SrCaLa4O8 (Amm2)

SrCaLa4O8 was built from SrY2O4 (Cmcm) by replacing 50% of the Sr by Ca in an ordered pattern, then replacing Y by La.

r2SCAN: meta-GGA DFT (VASP), gave the structure
HSE06: hybrid DFT (VASP), at the r2SCAN geometry
PBEsol: plane-wave DFT (VASP), relaxed for itself

Computing times, on virtual CPUs of a shared Intel Xeon server
Method | k-points | One run
r2SCAN (VASP) | 7×7×2 | 5.7 min on 6 CPUs
PBEsol (VASP) | 7×7×2 | 7.8 min on 2 CPUs
MS-PBEl (VASP) | 7×7×2 | 13 min on 2 CPUs
M06-SX (VASP) | 4×4×1 | 7.8 min on 16 CPUs
HSE06 (VASP) | 4×4×1 | 6.2 min on 16 CPUs
One run is the wall time to compute the 14-atom cell from scratch, at fixed geometry with those k-points, plus any analysis of its bands, orbitals and charges, which differs between methods.

A machine-learned potential finds that this structure, once disturbed, distorts and gains at least 23 meV per atom.

data_SrCaLa4O8
_symmetry_space_group_name_H-M 'Amm2'
_symmetry_Int_Tables_number 38
_cell_length_a 11.419
_cell_length_b 3.522
_cell_length_c 11.822
_cell_angle_alpha 90
_cell_angle_beta 90
_cell_angle_gamma 90
loop_
_atom_site_label
_atom_site_fract_x
_atom_site_fract_y
_atom_site_fract_z
O1 0.2497 0 0.9973
O2 0.5 0 0.482
O3 0 0 0.5314
O4 0.1409 0 0.2674
O5 0.3664 0 0.7316
Ca1 0.5 0 0.1112
Sr1 0 0 0.8859
La1 0.3286 0 0.3677
La2 0.177 0 0.6307

Sr has 6 O at 2.46 to 2.77 Å; La has 6 O at 2.34 to 2.50 Å.

At 0 K, the machine-learned potential SevenNet-l3i5 finds it unstable, with imaginary vibration at the zone centre (down to 66i cm⁻¹).

Band gap (eV): r2SCAN gives 3.12, HSE06 gives 4.08, PBEsol gives 2.62
Formation energy (eV/atom): r2SCAN gives −3.459, PBEsol gives −3.237
Volume per atom (Å³): r2SCAN gives 16.98, PBEsol gives 16.61
Harmonic-mean electron mass (m_e): r2SCAN gives 0.908, PBEsol gives 0.933

In r2SCAN the gap is nearly direct; the valence edge is mainly O p; the conduction edge is mainly La d. mBJ in the program VASP has no result, as it failed a test of convergence.